Relaxed structures: SnWO5

In SnWO5, every W atom was replaced by Mo or Te. Each began in the structure of SnWO5, and the atoms and the lattice relaxed within its symmetry.

SnTeO5 (Amm2), held on the lattice of SnWO5, relaxed in PBEsol:
{"group": "Amm2", "cell": {"a": 3.809, "b": 3.793, "c": 13.548}, "sites": [["O", "2a", 0, 0, 0.1767], ["O", "2a", 0, 0, 0.5105], ["O", "2a", 0, 0, 0.7942], ["O", "2b", 0.5, 0, 0.3611], ["O", "2b", 0.5, 0, 0.6532], ["Sn", "2a", 0, 0, 0.3583], ["Te", "2a", 0, 0, 0.646]]}
